Relaxed structures: MnFePd6

One point defect at a time was put into MnFePd6: Pd-on-Mn antisite; Fe vacancy; Pd vacancy. The perfect cell has 32 atoms. Its lattice was held, and the atoms relaxed.

MnFePd6 (Fm-3m), spin-polarized, relaxed in rVV10 (our DFT code):
{"group": "Fm-3m", "cell": {"a": 7.863}, "sites": [["Fe", "4a", 0, 0, 0], ["Mn", "4b", 0, 0, 0.5], ["Pd", "24d", 0, 0.25, 0.25]]}

A neutral Pd-on-Mn antisite in MnFePd6 (Fm-3m), 32-atom cell, spin-polarized, relaxed in PBE (VASP):
{"group": "Pm-3m", "cell": {"a": 7.808}, "sites": [["Fe", "1a", 0, 0, 0], ["Fe", "3c", 0, 0.5, 0.5], ["Mn", "3d", 0, 0, 0.5], ["Pd", "1b", 0.5, 0.5, 0.5], ["Pd", "12i", 0, 0.2496, 0.2496], ["Pd", "12j", 0.2483, 0.2483, 0.5]]}

A neutral Pd-on-Mn antisite in MnFePd6 (Fm-3m), 32-atom cell, spin-polarized, relaxed in rVV10 (our DFT code):
{"group": "Pm-3m", "cell": {"a": 7.863}, "sites": [["Fe", "1a", 0, 0, 0], ["Fe", "3c", 0, 0.5, 0.5], ["Mn", "3d", 0, 0, 0.5], ["Pd", "1b", 0.5, 0.5, 0.5], ["Pd", "12i", 0, 0.2495, 0.2495], ["Pd", "12j", 0.248, 0.248, 0.5]]}

A neutral Fe vacancy in MnFePd6 (Fm-3m), 32-atom cell, spin-polarized, relaxed in PBE (VASP):
{"group": "Pm-3m", "cell": {"a": 7.808}, "sites": [["Fe", "3c", 0, 0.5, 0.5], ["Mn", "1b", 0.5, 0.5, 0.5], ["Mn", "3d", 0, 0, 0.5], ["Pd", "12i", 0, 0.2507, 0.2507], ["Pd", "12j", 0.2501, 0.2501, 0.5]]}

A neutral Fe vacancy in MnFePd6 (Fm-3m), 32-atom cell, spin-polarized, relaxed in rVV10 (our DFT code):
{"group": "Pm-3m", "cell": {"a": 7.863}, "sites": [["Fe", "3c", 0, 0.5, 0.5], ["Mn", "1b", 0.5, 0.5, 0.5], ["Mn", "3d", 0, 0, 0.5], ["Pd", "12i", 0, 0.2503, 0.2503], ["Pd", "12j", 0.2501, 0.2501, 0.5]]}

A neutral Pd vacancy in MnFePd6 (Fm-3m), 32-atom cell, spin-polarized, relaxed in PBE (VASP):
{"group": "Cmmm", "cell": {"a": 11.042, "b": 11.042, "c": 7.808}, "sites": [["Fe", "4h", 0.2488, 0, 0.5], ["Fe", "4i", 0, 0.2496, 0], ["Mn", "4g", 0.2475, 0, 0], ["Mn", "4j", 0, 0.2489, 0.5], ["Pd", "2b", 0, 0.5, 0], ["Pd", "2c", 0, 0.5, 0.5], ["Pd", "2d", 0, 0, 0.5], ["Pd", "4e", 0.25, 0.25, 0], ["Pd", "4f", 0.25, 0.25, 0.5], ["Pd", "16r", 0.1224, 0.1236, 0.2432], ["Pd", "16r", 0.1259, 0.3748, 0.2503]]}

A neutral Pd vacancy in MnFePd6 (Fm-3m), 32-atom cell, spin-polarized, relaxed in rVV10 (our DFT code):
{"group": "Cmmm", "cell": {"a": 11.12, "b": 11.12, "c": 7.863}, "sites": [["Fe", "4h", 0.2488, 0, 0.5], ["Fe", "4i", 0, 0.2492, 0], ["Mn", "4g", 0.2476, 0, 0], ["Mn", "4j", 0, 0.2487, 0.5], ["Pd", "2b", 0, 0.5, 0], ["Pd", "2c", 0, 0.5, 0.5], ["Pd", "2d", 0, 0, 0.5], ["Pd", "4e", 0.25, 0.25, 0], ["Pd", "4f", 0.25, 0.25, 0.5], ["Pd", "16r", 0.1222, 0.1233, 0.2423], ["Pd", "16r", 0.1259, 0.3748, 0.2504]]}
